Relaxed structures: PdCo3SiGe3

Biaxial strain was applied to PdCo3SiGe3 in the (100) plane. Positive strain is tensile. Indices refer to the conventional cell of the ordered crystal (Cm). The atoms and the rest of the lattice relaxed, so that the only stress is the imposed one.

PdCo3SiGe3 (Cm), relaxed in PBEsol:
{"group": "Cm", "cell": {"a": 11.612, "b": 3.576, "c": 5.374, "beta": 107.78}, "sites": [["Co", "2a", 0.2246, 0, 0.3213], ["Co", "2a", 0.2526, 0.5, 0.6916], ["Co", "2a", 0.4898, 0.5, 0.9776], ["Ge", "2a", 0.0886, 0.5, 0.2448], ["Ge", "2a", 0.3269, 0.5, 0.1687], ["Ge", "2a", 0.398, 0, 0.6908], ["Pd", "2a", 0.0314, 0, 0.5135], ["Si", "2a", 0.1881, 0, 0.8917]]}

PdCo3SiGe3 (Cm), relaxed in r2SCAN+rVV10:
{"group": "Cm", "cell": {"a": 11.604, "b": 3.581, "c": 5.409, "beta": 108.39}, "sites": [["Co", "2a", 0.2249, 0, 0.3197], ["Co", "2a", 0.2523, 0.5, 0.6931], ["Co", "2a", 0.49, 0.5, 0.9774], ["Ge", "2a", 0.0892, 0.5, 0.2473], ["Ge", "2a", 0.3257, 0.5, 0.1655], ["Ge", "2a", 0.3978, 0, 0.6913], ["Pd", "2a", 0.0312, 0, 0.5133], ["Si", "2a", 0.1888, 0, 0.8924]]}

PdCo3SiGe3 (Cm), relaxed in HSE06:
{"group": "Cm", "cell": {"a": 11.545, "b": 3.59, "c": 5.408, "beta": 108.69}, "sites": [["Co", "2a", 0.2235, 0, 0.3165], ["Co", "2a", 0.2521, 0.5, 0.6947], ["Co", "2a", 0.4882, 0.5, 0.9756], ["Ge", "2a", 0.0882, 0.5, 0.2452], ["Ge", "2a", 0.3255, 0.5, 0.1699], ["Ge", "2a", 0.3986, 0, 0.6903], ["Pd", "2a", 0.0326, 0, 0.5153], ["Si", "2a", 0.1912, 0, 0.8926]]}

PdCo3SiGe3 (Cm), relaxed in HISS:
{"group": "Cm", "cell": {"a": 11.461, "b": 3.555, "c": 5.416, "beta": 108.91}, "sites": [["Co", "2a", 0.2242, 0, 0.3165], ["Co", "2a", 0.2517, 0.5, 0.6957], ["Co", "2a", 0.4885, 0.5, 0.9752], ["Ge", "2a", 0.0884, 0.5, 0.2452], ["Ge", "2a", 0.3252, 0.5, 0.1663], ["Ge", "2a", 0.399, 0, 0.6909], ["Pd", "2a", 0.0325, 0, 0.5156], ["Si", "2a", 0.1904, 0, 0.8945]]}

PdCo3SiGe3 (Cm), -0.8% biaxial strain in the (100) plane, relaxed in r2SCAN:
{"group": "Cm", "cell": {"a": 11.744, "b": 3.561, "c": 5.388, "beta": 108.25}, "sites": [["Co", "2a", 0.225, 0, 0.3201], ["Co", "2a", 0.2528, 0.5, 0.6931], ["Co", "2a", 0.49, 0.5, 0.9781], ["Ge", "2a", 0.0901, 0.5, 0.2478], ["Ge", "2a", 0.326, 0.5, 0.1658], ["Ge", "2a", 0.3972, 0, 0.6905], ["Pd", "2a", 0.0306, 0, 0.5135], ["Si", "2a", 0.1883, 0, 0.8911]]}

PdCo3SiGe3 (Cm), -0.8% biaxial strain in the (100) plane, relaxed in PBEsol:
{"group": "Cm", "cell": {"a": 11.71, "b": 3.548, "c": 5.331, "beta": 107.5}, "sites": [["Co", "2a", 0.2246, 0, 0.3224], ["Co", "2a", 0.2532, 0.5, 0.6909], ["Co", "2a", 0.4896, 0.5, 0.9786], ["Ge", "2a", 0.0892, 0.5, 0.2447], ["Ge", "2a", 0.3273, 0.5, 0.1696], ["Ge", "2a", 0.3979, 0, 0.6896], ["Pd", "2a", 0.0305, 0, 0.514], ["Si", "2a", 0.1877, 0, 0.8902]]}

PdCo3SiGe3 (Cm), -0.8% biaxial strain in the (100) plane, relaxed in r2SCAN+rVV10:
{"group": "Cm", "cell": {"a": 11.696, "b": 3.552, "c": 5.365, "beta": 108.1}, "sites": [["Co", "2a", 0.2248, 0, 0.3207], ["Co", "2a", 0.2529, 0.5, 0.6921], ["Co", "2a", 0.4898, 0.5, 0.9785], ["Ge", "2a", 0.0897, 0.5, 0.2472], ["Ge", "2a", 0.3261, 0.5, 0.1665], ["Ge", "2a", 0.3977, 0, 0.69], ["Pd", "2a", 0.0304, 0, 0.514], ["Si", "2a", 0.1886, 0, 0.8911]]}

PdCo3SiGe3 (Cm), -0.8% biaxial strain in the (100) plane, relaxed in HSE06:
{"group": "Cm", "cell": {"a": 11.635, "b": 3.56, "c": 5.368, "beta": 108.47}, "sites": [["Co", "2a", 0.2233, 0, 0.3173], ["Co", "2a", 0.2526, 0.5, 0.6938], ["Co", "2a", 0.4878, 0.5, 0.9764], ["Ge", "2a", 0.0886, 0.5, 0.2446], ["Ge", "2a", 0.326, 0.5, 0.1718], ["Ge", "2a", 0.3983, 0, 0.6887], ["Pd", "2a", 0.0322, 0, 0.5159], ["Si", "2a", 0.1911, 0, 0.8916]]}

PdCo3SiGe3 (Cm), -0.8% biaxial strain in the (100) plane, relaxed in HISS:
{"group": "Cm", "cell": {"a": 11.544, "b": 3.529, "c": 5.371, "beta": 108.66}, "sites": [["Co", "2a", 0.2238, 0, 0.3173], ["Co", "2a", 0.2523, 0.5, 0.6947], ["Co", "2a", 0.488, 0.5, 0.9759], ["Ge", "2a", 0.0888, 0.5, 0.2447], ["Ge", "2a", 0.3256, 0.5, 0.1687], ["Ge", "2a", 0.3987, 0, 0.6892], ["Pd", "2a", 0.0322, 0, 0.5161], ["Si", "2a", 0.1906, 0, 0.8933]]}

PdCo3SiGe3 (Cm), -1.6% biaxial strain in the (100) plane, relaxed in r2SCAN:
{"group": "Cm", "cell": {"a": 11.838, "b": 3.532, "c": 5.344, "beta": 107.96}, "sites": [["Co", "2a", 0.225, 0, 0.3211], ["Co", "2a", 0.2534, 0.5, 0.6922], ["Co", "2a", 0.4897, 0.5, 0.9792], ["Ge", "2a", 0.0906, 0.5, 0.2477], ["Ge", "2a", 0.3264, 0.5, 0.1667], ["Ge", "2a", 0.3971, 0, 0.6892], ["Pd", "2a", 0.0298, 0, 0.5141], ["Si", "2a", 0.1881, 0, 0.8897]]}

PdCo3SiGe3 (Cm), -1.6% biaxial strain in the (100) plane, relaxed in PBEsol:
{"group": "Cm", "cell": {"a": 11.811, "b": 3.519, "c": 5.288, "beta": 107.23}, "sites": [["Co", "2a", 0.2247, 0, 0.3235], ["Co", "2a", 0.2538, 0.5, 0.6901], ["Co", "2a", 0.4894, 0.5, 0.9797], ["Ge", "2a", 0.0899, 0.5, 0.2447], ["Ge", "2a", 0.3276, 0.5, 0.1703], ["Ge", "2a", 0.3977, 0, 0.6887], ["Pd", "2a", 0.0296, 0, 0.5143], ["Si", "2a", 0.1872, 0, 0.8887]]}

PdCo3SiGe3 (Cm), -1.6% biaxial strain in the (100) plane, relaxed in r2SCAN+rVV10:
{"group": "Cm", "cell": {"a": 11.791, "b": 3.524, "c": 5.322, "beta": 107.82}, "sites": [["Co", "2a", 0.2249, 0, 0.3217], ["Co", "2a", 0.2535, 0.5, 0.6912], ["Co", "2a", 0.4896, 0.5, 0.9795], ["Ge", "2a", 0.0902, 0.5, 0.2471], ["Ge", "2a", 0.3264, 0.5, 0.1675], ["Ge", "2a", 0.3975, 0, 0.6888], ["Pd", "2a", 0.0296, 0, 0.5145], ["Si", "2a", 0.1883, 0, 0.8896]]}

PdCo3SiGe3 (Cm), -1.6% biaxial strain in the (100) plane, relaxed in HSE06:
{"group": "Cm", "cell": {"a": 11.727, "b": 3.531, "c": 5.325, "beta": 108.22}, "sites": [["Co", "2a", 0.2231, 0, 0.3181], ["Co", "2a", 0.2532, 0.5, 0.6927], ["Co", "2a", 0.4874, 0.5, 0.9774], ["Ge", "2a", 0.089, 0.5, 0.2441], ["Ge", "2a", 0.3265, 0.5, 0.1735], ["Ge", "2a", 0.398, 0, 0.6875], ["Pd", "2a", 0.0317, 0, 0.5166], ["Si", "2a", 0.1911, 0, 0.8902]]}

PdCo3SiGe3 (Cm), -1.6% biaxial strain in the (100) plane, relaxed in HISS:
{"group": "Cm", "cell": {"a": 11.632, "b": 3.501, "c": 5.328, "beta": 108.45}, "sites": [["Co", "2a", 0.2233, 0, 0.3176], ["Co", "2a", 0.2528, 0.5, 0.6937], ["Co", "2a", 0.4875, 0.5, 0.9768], ["Ge", "2a", 0.0891, 0.5, 0.2441], ["Ge", "2a", 0.3261, 0.5, 0.171], ["Ge", "2a", 0.3984, 0, 0.6877], ["Pd", "2a", 0.0319, 0, 0.517], ["Si", "2a", 0.1908, 0, 0.8921]]}

PdCo3SiGe3 (Cm), -2.4% biaxial strain in the (100) plane, relaxed in r2SCAN:
{"group": "Cm", "cell": {"a": 11.936, "b": 3.504, "c": 5.301, "beta": 107.72}, "sites": [["Co", "2a", 0.2251, 0, 0.322], ["Co", "2a", 0.2539, 0.5, 0.6909], ["Co", "2a", 0.4895, 0.5, 0.9806], ["Ge", "2a", 0.0912, 0.5, 0.248], ["Ge", "2a", 0.3268, 0.5, 0.1676], ["Ge", "2a", 0.3969, 0, 0.6883], ["Pd", "2a", 0.0288, 0, 0.5148], ["Si", "2a", 0.1877, 0, 0.8878]]}

PdCo3SiGe3 (Cm), -2.4% biaxial strain in the (100) plane, relaxed in PBEsol:
{"group": "Cm", "cell": {"a": 11.915, "b": 3.49, "c": 5.245, "beta": 106.96}, "sites": [["Co", "2a", 0.2249, 0, 0.3246], ["Co", "2a", 0.2545, 0.5, 0.6895], ["Co", "2a", 0.4891, 0.5, 0.9808], ["Ge", "2a", 0.0907, 0.5, 0.2447], ["Ge", "2a", 0.328, 0.5, 0.1709], ["Ge", "2a", 0.3974, 0, 0.688], ["Pd", "2a", 0.0287, 0, 0.5146], ["Si", "2a", 0.1867, 0, 0.8869]]}

PdCo3SiGe3 (Cm), -2.4% biaxial strain in the (100) plane, relaxed in r2SCAN+rVV10:
{"group": "Cm", "cell": {"a": 11.89, "b": 3.495, "c": 5.279, "beta": 107.55}, "sites": [["Co", "2a", 0.225, 0, 0.3226], ["Co", "2a", 0.254, 0.5, 0.6903], ["Co", "2a", 0.4893, 0.5, 0.9807], ["Ge", "2a", 0.0909, 0.5, 0.2472], ["Ge", "2a", 0.3268, 0.5, 0.1683], ["Ge", "2a", 0.3973, 0, 0.6879], ["Pd", "2a", 0.0288, 0, 0.5151], ["Si", "2a", 0.1879, 0, 0.888]]}

PdCo3SiGe3 (Cm), -2.4% biaxial strain in the (100) plane, relaxed in HSE06:
{"group": "Cm", "cell": {"a": 11.821, "b": 3.502, "c": 5.281, "beta": 107.97}, "sites": [["Co", "2a", 0.2231, 0, 0.3187], ["Co", "2a", 0.2537, 0.5, 0.6916], ["Co", "2a", 0.4869, 0.5, 0.9786], ["Ge", "2a", 0.0895, 0.5, 0.2436], ["Ge", "2a", 0.3271, 0.5, 0.1751], ["Ge", "2a", 0.3976, 0, 0.6865], ["Pd", "2a", 0.0311, 0, 0.5173], ["Si", "2a", 0.191, 0, 0.8886]]}

PdCo3SiGe3 (Cm), -2.4% biaxial strain in the (100) plane, relaxed in HISS:
{"group": "Cm", "cell": {"a": 11.721, "b": 3.472, "c": 5.285, "beta": 108.21}, "sites": [["Co", "2a", 0.223, 0, 0.3181], ["Co", "2a", 0.2534, 0.5, 0.6928], ["Co", "2a", 0.4869, 0.5, 0.9778], ["Ge", "2a", 0.0894, 0.5, 0.2436], ["Ge", "2a", 0.3266, 0.5, 0.1731], ["Ge", "2a", 0.3981, 0, 0.6863], ["Pd", "2a", 0.0315, 0, 0.5177], ["Si", "2a", 0.191, 0, 0.8906]]}

PdCo3SiGe3 (Cm), -2.4% biaxial strain in the (100) plane, other dimensions held, relaxed in r2SCAN:
{"group": "Cm", "cell": {"a": 11.626, "b": 3.504, "c": 5.301, "beta": 108.15}, "sites": [["Co", "2a", 0.225, 0, 0.3223], ["Co", "2a", 0.2527, 0.5, 0.6914], ["Co", "2a", 0.4894, 0.5, 0.9783], ["Ge", "2a", 0.0894, 0.5, 0.2452], ["Ge", "2a", 0.3264, 0.5, 0.168], ["Ge", "2a", 0.3983, 0, 0.6888], ["Pd", "2a", 0.0301, 0, 0.5143], ["Si", "2a", 0.1888, 0, 0.8917]]}

PdCo3SiGe3 (Cm), -2.4% biaxial strain in the (100) plane, other dimensions held, relaxed in PBEsol:
{"group": "Cm", "cell": {"a": 11.586, "b": 3.49, "c": 5.245, "beta": 107.38}, "sites": [["Co", "2a", 0.2247, 0, 0.3245], ["Co", "2a", 0.2532, 0.5, 0.6894], ["Co", "2a", 0.489, 0.5, 0.9787], ["Ge", "2a", 0.0887, 0.5, 0.2422], ["Ge", "2a", 0.3275, 0.5, 0.1713], ["Ge", "2a", 0.3987, 0, 0.6884], ["Pd", "2a", 0.0301, 0, 0.5146], ["Si", "2a", 0.1881, 0, 0.8908]]}

PdCo3SiGe3 (Cm), -2.4% biaxial strain in the (100) plane, other dimensions held, relaxed in r2SCAN+rVV10:
{"group": "Cm", "cell": {"a": 11.577, "b": 3.495, "c": 5.279, "beta": 107.98}, "sites": [["Co", "2a", 0.2248, 0, 0.3229], ["Co", "2a", 0.2529, 0.5, 0.6906], ["Co", "2a", 0.4892, 0.5, 0.9785], ["Ge", "2a", 0.089, 0.5, 0.2445], ["Ge", "2a", 0.3264, 0.5, 0.1687], ["Ge", "2a", 0.3986, 0, 0.6885], ["Pd", "2a", 0.03, 0, 0.5146], ["Si", "2a", 0.189, 0, 0.8917]]}

PdCo3SiGe3 (Cm), -2.4% biaxial strain in the (100) plane, other dimensions held, relaxed in HSE06:
{"group": "Cm", "cell": {"a": 11.519, "b": 3.502, "c": 5.281, "beta": 108.33}, "sites": [["Co", "2a", 0.2231, 0, 0.3188], ["Co", "2a", 0.2527, 0.5, 0.6919], ["Co", "2a", 0.4875, 0.5, 0.977], ["Ge", "2a", 0.0878, 0.5, 0.2424], ["Ge", "2a", 0.3265, 0.5, 0.174], ["Ge", "2a", 0.399, 0, 0.6876], ["Pd", "2a", 0.0317, 0, 0.5167], ["Si", "2a", 0.1916, 0, 0.8917]]}

PdCo3SiGe3 (Cm), -2.4% biaxial strain in the (100) plane, other dimensions held, relaxed in HISS:
{"group": "Cm", "cell": {"a": 11.429, "b": 3.472, "c": 5.285, "beta": 108.5}, "sites": [["Co", "2a", 0.2235, 0, 0.3188], ["Co", "2a", 0.2524, 0.5, 0.693], ["Co", "2a", 0.4876, 0.5, 0.9764], ["Ge", "2a", 0.088, 0.5, 0.2424], ["Ge", "2a", 0.3262, 0.5, 0.1713], ["Ge", "2a", 0.3993, 0, 0.6876], ["Pd", "2a", 0.0319, 0, 0.5169], ["Si", "2a", 0.1911, 0, 0.8936]]}
